Relaxed structures: TaVCrC

In TaVCrC, every V atom was replaced by Ti or W. Each began in the structure of TaVCrC, and the atoms and the lattice relaxed within its symmetry.

TaVCrC (P-3m1), unstable to distortion according to a learned potential, relaxed in PBE (CP2K):
{"group": "P-3m1", "cell": {"a": 2.974, "c": 12.888}, "sites": [["C", "1a", 0, 0, 0], ["C", "1b", 0, 0, 0.5], ["Cr", "2d", "1/3", "2/3", 0.2347], ["Ta", "2d", "1/3", "2/3", 0.6029], ["V", "2d", "1/3", "2/3", 0.9096]]}

TaTiCrC (P-3m1), relaxed in PBE (CP2K):
{"group": "P-3m1", "cell": {"a": 3.031, "c": 13.138}, "sites": [["C", "1a", 0, 0, 0], ["C", "1b", 0, 0, 0.5], ["Cr", "2d", "1/3", "2/3", 0.2469], ["Ta", "2d", "1/3", "2/3", 0.6004], ["Ti", "2d", "1/3", "2/3", 0.9065]]}

TaWCrC (P-3m1), relaxed in PBE (CP2K):
{"group": "P-3m1", "cell": {"a": 3.009, "c": 13.376}, "sites": [["C", "1a", 0, 0, 0], ["C", "1b", 0, 0, 0.5], ["Cr", "2d", "1/3", "2/3", 0.2428], ["Ta", "2d", "1/3", "2/3", 0.5976], ["W", "2d", "1/3", "2/3", 0.907]]}

TaTiCrC (P-3m1), held on the lattice of TaVCrC, relaxed in LDA (Quantum ESPRESSO):
{"group": "P-3m1", "cell": {"a": 2.934, "c": 12.567}, "sites": [["C", "1a", 0, 0, 0], ["C", "1b", 0, 0, 0.5], ["Cr", "2d", "1/3", "2/3", 0.2434], ["Ta", "2d", "1/3", "2/3", 0.6041], ["Ti", "2d", "1/3", "2/3", 0.9044]]}

TaTiCrC (P-3m1), held on the lattice of TaVCrC, relaxed in PBE (CP2K):
{"group": "P-3m1", "cell": {"a": 2.974, "c": 12.888}, "sites": [["C", "1a", 0, 0, 0], ["C", "1b", 0, 0, 0.5], ["Cr", "2d", "1/3", "2/3", 0.2451], ["Ta", "2d", "1/3", "2/3", 0.602], ["Ti", "2d", "1/3", "2/3", 0.9054]]}
